Computed properties of LaYS2F2 (R3m)

The starting structure is that of LaOF (R-3m), with half of the La replaced by Y and O replaced by S in one ordered arrangement.

How was it computed?
VASP relaxed the cell in PBE, with PBE PAW potentials (F, S, Y_sv, La), a 520 eV cutoff, Gaussian smearing of 0.02 eV. That geometry also served for the hybrid HSE06@PBE (GPAW). A copy was also relaxed with the machine-learned potential PET-MAD-S 1.6.

Computing times, on virtual CPUs of a shared server
Method | k-points | One run
PBE (VASP) | 7×7×7 | not given
HSE06@PBE (GPAW) | 4×4×4 | 11 min on 2 CPUs
PET-MAD-S 1.6 | n/a | under 1 s on 1 CPU
One run is the wall time to compute the 6-atom cell from scratch, at fixed geometry with those k-points, plus any analysis of its bands, orbitals and charges, which differs between methods.

A machine-learned potential finds that this structure, once disturbed, distorts and gains at least 78 meV per atom. The HSE06@PBE k-mesh misses a band edge, which was reached by a step of 0.18 eV along the PBE bands. The formation energy's elemental references include the S8 molecule. In PBE, the conduction edge lies off the points of symmetry and was only roughly located, which at times puts the electron mass 10% or more off.

What does the calculation predict?
Property | PBE | HSE06@PBE | PET-MAD-S 1.6
Band gap (eV) | 3.08 | 4.85 | n/a
Formation energy (eV/atom) | −2.922 | n/a | −3.257
Volume per atom (Å³) | 21.29 | n/a | 20.92
Harmonic-mean electron mass (m_e) | 1.348 | n/a | n/a

In PBE the gap is indirect; the valence edge is mainly S p.

What is known of its stability?
At 0 K, PET-MAD-S 1.6 finds it unstable against strain.

Where are the atoms?
{"space_group": "R3m (No. 160, hexagonal axes)", "abc_angstrom": [4.611, 4.611, 20.814], "angles": [90, 90, 120], "sites": [["F", "3a", 0, 0, 0.8584], ["F", "3a", 0, 0, 0.1342], ["S", "3a", 0, 0, 0.6182], ["S", "3a", 0, 0, 0.3927], ["Y", "3a", 0, 0, 0.7518], ["La", "3a", 0, 0, 0.2446]]}